Relaxed structures: GeS2

In GeS2, every Ge atom was replaced by Si or Sn. Each began in the structure of GeS2, and the atoms and the lattice relaxed within its symmetry.

GeS2 (I-42d), relaxed in LDA (VASP):
{"group": "I-42d", "cell": {"a": 5.35, "c": 9.21}, "sites": [["Ge", "4a", 0, 0, 0], ["S", "8d", 0.2485, 0.75, 0.625]]}

GeS2 (I-42d), relaxed in PBEsol+D3 (SIESTA):
{"group": "I-42d", "cell": {"a": 5.271, "c": 9.559}, "sites": [["Ge", "4a", 0, 0, 0], ["S", "8d", 0.237, 0.75, 0.625]]}

SiS2 (I-42d), relaxed in LDA (VASP):
{"group": "I-42d", "cell": {"a": 5.368, "c": 8.648}, "sites": [["S", "8d", 0.2338, 0.75, 0.125], ["Si", "4a", 0, 0, 0]]}

SiS2 (I-42d), relaxed in PBEsol+D3 (SIESTA):
{"group": "I-42d", "cell": {"a": 5.28, "c": 8.938}, "sites": [["S", "8d", 0.2437, 0.75, 0.125], ["Si", "4a", 0, 0, 0]]}

SnS2 (I-42d), relaxed in LDA (VASP):
{"group": "I-42d", "cell": {"a": 5.372, "c": 10.454}, "sites": [["S", "8d", 0.2203, 0.75, 0.625], ["Sn", "4a", 0, 0, 0]]}

SnS2 (I-42d), relaxed in PBEsol+D3 (SIESTA):
{"group": "I-42d", "cell": {"a": 5.384, "c": 10.562}, "sites": [["S", "8d", 0.2144, 0.75, 0.625], ["Sn", "4a", 0, 0, 0]]}

SiS2 (I-42d), held on the lattice of GeS2, relaxed in LDA (VASP):
{"group": "I-42d", "cell": {"a": 5.355, "c": 9.198}, "sites": [["S", "8d", 0.2277, 0.75, 0.125], ["Si", "4a", 0, 0, 0]]}

SiS2 (I-42d), held on the lattice of GeS2, relaxed in r2SCAN+D3(BJ) (VASP):
{"group": "I-42d", "cell": {"a": 5.541, "c": 9.117}, "sites": [["S", "8d", 0.2129, 0.75, 0.125], ["Si", "4a", 0, 0, 0]]}

SiS2 (I-42d), held on the lattice of GeS2, relaxed in PBEsol+D3 (SIESTA):
{"group": "I-42d", "cell": {"a": 5.27, "c": 9.56}, "sites": [["S", "8d", 0.2371, 0.75, 0.125], ["Si", "4a", 0, 0, 0]]}
